Relaxed structures: Fe2SiP

Superlattices of Fe2SiP and Ru2SiP were built with (001) interfaces. Each has n planes of Fe and then n of Ru, and n was varied. Indices refer to the conventional cell of the ordered crystal (Pmc21). Each stands free: its atoms and lattice relaxed, so the two kinds of layer share one in-plane lattice. The two pure crystals are given unstrained, in the same structure.

FeRuSiP (Pm), 2 + 2 superlattice, spin-polarized, relaxed in PBEsol (VASP):
{"group": "Pm", "cell": {"a": 6.089, "b": 2.946, "c": 10.863, "beta": 90.0}, "sites": [["Fe", "1a", 0.4583, 0, 0.7576], ["Fe", "1a", 0.5454, 0, 0.9943], ["Fe", "1b", 0.0575, 0.5, 0.7561], ["Fe", "1b", 0.9458, 0.5, 0.9936], ["P", "1b", 0.2998, 0.5, 0.4094], ["P", "1b", 0.3122, 0.5, 0.9035], ["P", "1b", 0.6933, 0.5, 0.6702], ["P", "1b", 0.6951, 0.5, 0.143], ["Ru", "1a", 0.4532, 0, 0.2438], ["Ru", "1a", 0.5428, 0, 0.507], ["Ru", "1b", 0.0508, 0.5, 0.2411], ["Ru", "1b", 0.9454, 0.5, 0.504], ["Si", "1a", 0.1894, 0, 0.08], ["Si", "1a", 0.1917, 0, 0.6081], ["Si", "1a", 0.8044, 0, 0.3417], ["Si", "1a", 0.8148, 0, 0.8464]]}
